Relaxed structures: MgCd2ZnSe4

In MgCd2ZnSe4, one Mg atom in 4 was replaced by Na or Al. All runs used one cell of 32 atoms, in which the atoms and the lattice relaxed.

Na substituting for Mg in MgCd2ZnSe4 (I-4), 1 in 4, relaxed in PBE (VASP):
{"group": "I-4", "cell": {"a": 8.511, "c": 24.495}, "sites": [["Cd", "4e", 0, 0, 0.2544], ["Cd", "4f", 0, 0.5, 0.0005], ["Cd", "8g", 0.246, 0.7522, 0.1261], ["Mg", "2a", 0, 0, 0], ["Mg", "2c", 0, 0.5, 0.25], ["Mg", "2d", 0, 0.5, 0.75], ["Na", "2b", 0, 0, 0.5], ["Se", "8g", 0.0132, 0.2508, 0.189], ["Se", "8g", 0.0137, 0.7422, 0.4304], ["Se", "8g", 0.0139, 0.7563, 0.936], ["Se", "8g", 0.0145, 0.26, 0.6847], ["Zn", "8g", 0.2439, 0.2486, 0.1261]]}

Al substituting for Mg in MgCd2ZnSe4 (I-4), 1 in 4, relaxed in PBE (VASP):
{"group": "I-4", "cell": {"a": 8.566, "c": 23.993}, "sites": [["Al", "2b", 0, 0, 0.5], ["Cd", "4e", 0, 0, 0.2466], ["Cd", "4f", 0, 0.5, 0.5019], ["Cd", "8g", 0.2475, 0.7485, 0.6252], ["Mg", "2a", 0, 0, 0], ["Mg", "2c", 0, 0.5, 0.25], ["Mg", "2d", 0, 0.5, 0.75], ["Se", "8g", 0.0127, 0.7677, 0.4395], ["Se", "8g", 0.0131, 0.2539, 0.6871], ["Se", "8g", 0.0143, 0.7571, 0.936], ["Se", "8g", 0.0151, 0.2606, 0.1839], ["Zn", "8g", 0.2447, 0.2509, 0.6249]]}
